RbMnPBr (Cc)

This crystal was modelled from RbFePBr (Cc; itself made from KFeSe2 by substitution) by replacing Fe by Mn.

How was it computed?
We optimised the atoms and lattice with plane-wave PBEsol in VASP, keeping the symmetry.

Computing times, on virtual CPUs of a shared server
Method | k-points | One run
PBEsol (VASP) | 7×7×8 | 2.5 min on 16 CPUs
One run is the wall time to compute the 8-atom cell from scratch, at fixed geometry with those k-points, plus any analysis of its bands, orbitals and charges, which differs between methods.

The formation energy's elemental references include the Br2 molecule, antiferromagnetic fcc Mn and orthorhombic P. Bulk RbMnPBr was computed with parallel spins. At its relaxed geometry under PBEsol, one antiparallel start ends about 120 meV per magnetic atom lower, so the moment, gap and stability given are not the ground state's.

What does the calculation predict?
Property | PBEsol
Formation energy (eV/atom) | −0.531
Spin moment per atom (μB) | 0.50
Volume per atom (Å³) | 27.73

It has no band gap in PBEsol. Local-orbital revPBE in the program SIESTA has no result, as it relaxes the crystal to another structure. The machine-learned potential MACE-MPA-0 has no result, as it relaxes the parent to another structure.

Where are the atoms?
{"space_group": "Cc (No. 9)", "abc_angstrom": [7.404, 11.985, 5.352], "angles": [90, 110.87, 90], "sites": [["P", "4a", 0.3018, 0.597, 0.3981], ["Mn", "4a", 0.4788, 0.4986, 0.2383], ["Br", "4a", 0.2083, 0.1078, 0.1051], ["Rb", "4a", 0.011, 0.349, 0.2585]]}